Relaxed structures: TiNi2Al

In TiNi2Al, a fraction x of the Ti atoms was replaced by Ta. Every composition used one cell of 12 atoms with 3 of these sites, and the atoms and the lattice relaxed.

TiNi2Al (I4/mmm), relaxed in r2SCAN:
{"group": "I4/mmm", "cell": {"a": 4.13, "c": 5.859}, "sites": [["Al", "2b", 0, 0, 0.5], ["Ni", "4d", 0, 0.5, 0.25], ["Ti", "2a", 0, 0, 0]]}

TiNi2Al (I4/mmm), relaxed in PBEsol:
{"group": "I4/mmm", "cell": {"a": 4.117, "c": 5.841}, "sites": [["Al", "2b", 0, 0, 0.5], ["Ni", "4d", 0, 0.5, 0.25], ["Ti", "2a", 0, 0, 0]]}

TiNi2Al (started in I4/mmm), relaxed in HSE06:
{"group": "Immm", "cell": {"a": 4.129, "b": 4.133, "c": 5.845}, "sites": [["Al", "2c", 0, 0, 0.5], ["Ni", "4j", 0, 0.5, 0.2493], ["Ti", "2a", 0, 0, 0]]}

TaTi2Ni6Al3 (Immm), relaxed in PBEsol:
{"group": "Immm", "cell": {"a": 4.145, "b": 5.863, "c": 12.436}, "sites": [["Al", "2d", 0, 0.5, 0], ["Al", "4j", 0, 0.5, 0.3323], ["Ni", "4h", 0, 0.2481, 0.5], ["Ni", "8l", 0, 0.2508, 0.1671], ["Ta", "2a", 0, 0, 0], ["Ti", "4i", 0, 0, 0.3329]]}

TaTi2Ni6Al3 (Immm), relaxed in HSE06:
{"group": "Immm", "cell": {"a": 4.161, "b": 5.872, "c": 12.455}, "sites": [["Al", "2d", 0, 0.5, 0], ["Al", "4j", 0, 0.5, 0.3322], ["Ni", "4h", 0, 0.2515, 0.5], ["Ni", "8l", 0, 0.252, 0.1669], ["Ta", "2a", 0, 0, 0], ["Ti", "4i", 0, 0, 0.3332]]}

Ta2TiNi6Al3 (Immm), relaxed in PBEsol:
{"group": "Immm", "cell": {"a": 4.171, "b": 5.877, "c": 12.521}, "sites": [["Al", "2a", 0, 0, 0], ["Al", "4i", 0, 0, 0.3346], ["Ni", "4h", 0, 0.2502, 0.5], ["Ni", "8l", 0, 0.2507, 0.166], ["Ta", "4j", 0, 0.5, 0.3334], ["Ti", "2d", 0, 0.5, 0]]}

Ta2TiNi6Al3 (Immm), relaxed in HSE06:
{"group": "Immm", "cell": {"a": 4.178, "b": 5.891, "c": 12.564}, "sites": [["Al", "2a", 0, 0, 0], ["Al", "4i", 0, 0, 0.3347], ["Ni", "4h", 0, 0.2541, 0.5], ["Ni", "8l", 0, 0.2511, 0.1657], ["Ta", "4j", 0, 0.5, 0.333], ["Ti", "2d", 0, 0.5, 0]]}

TaNi2Al (Immm), relaxed in r2SCAN:
{"group": "Immm", "cell": {"a": 4.196, "b": 4.199, "c": 5.933}, "sites": [["Al", "2c", 0, 0, 0.5], ["Ni", "4j", 0, 0.5, 0.2495], ["Ta", "2a", 0, 0, 0]]}

TaNi2Al (Immm), relaxed in PBEsol:
{"group": "Immm", "cell": {"a": 4.185, "b": 4.189, "c": 5.917}, "sites": [["Al", "2c", 0, 0, 0.5], ["Ni", "4j", 0, 0.5, 0.2496], ["Ta", "2a", 0, 0, 0]]}

TaNi2Al (Immm), relaxed in HSE06:
{"group": "Immm", "cell": {"a": 4.197, "b": 4.2, "c": 5.926}, "sites": [["Al", "2c", 0, 0, 0.5], ["Ni", "4j", 0, 0.5, 0.2494], ["Ta", "2a", 0, 0, 0]]}
